Trigonal SrErAu2Ga2 from first principles

SrErAu2Ga2 was built from SrYAu2Ga2 (P-3m1) by replacing Y by Er.

The geometry is from PBEsol (420 eV cutoff) under symmetry constraints. Values from the hybrid HSE06, the machine-learned potential MACE-MPA-0 and r2SCAN follow a separate relaxation.

Computing times, on virtual CPUs of a shared Intel Xeon server
Method | k-points | One run
PBEsol | 9×9×5 | 2.4 min on 4 CPUs
r2SCAN | 9×9×5 | 3.1 min on 8 CPUs
HSE06 | 7×7×4 | 6.8 min on 16 CPUs
MACE-MPA-0 | n/a | under 1 s on 1 CPU
One run is the wall time to compute the 6-atom cell from scratch, at fixed geometry with those k-points, plus any analysis of its bands, orbitals and charges, which differs between methods.

PBEsol: Without U the 4f levels lie too near the Fermi level. HSE06: An open 4f shell can settle in one of several states, which need not be the lowest. r2SCAN: Without U the 4f levels lie too near the Fermi level. HSE06 tends to make a metal's bands too wide and its moments too large, so a GGA is often nearer to measurement. The density of states is a broadened average over interpolated bands, and can be 20% or more from the value at the Fermi level itself. Bulk SrErAu2Ga2 was computed with parallel spins. At its relaxed geometry under PBEsol, the lower of two antiparallel starts ends within 15 meV per magnetic atom, so the true order is left open.

{"space_group": "P-3m1 (No. 164)", "abc_angstrom": [4.545, 4.545, 7.442], "angles": [90, 90, 120], "sites": [["Ga", "2d", 0.6667, 0.3333, 0.2919], ["Sr", "1a", 0, 0, 0], ["Er", "1b", 0, 0, 0.5], ["Au", "2d", 0.3333, 0.6667, 0.2923]]}

Formation energy (eV/atom): PBEsol gives −0.762, MACE-MPA-0 gives −0.747, r2SCAN gives −0.836
Spin moment per atom (μB): PBEsol gives 0.43, HSE06 gives 0.51, r2SCAN gives 0.50
Volume per atom (Å³): PBEsol gives 22.19, HSE06 gives 22.94, MACE-MPA-0 gives 23.19, r2SCAN gives 22.70
Bulk modulus (GPa): MACE-MPA-0 gives 56
Density of states at E_F (states/eV per atom): PBEsol gives 1.44, HSE06 gives 0.40, r2SCAN gives 0.70

It has no band gap in PBEsol. It has none in HSE06 either.

At 0 K, MACE-MPA-0 finds no imaginary vibration in a supercell of 48 atoms.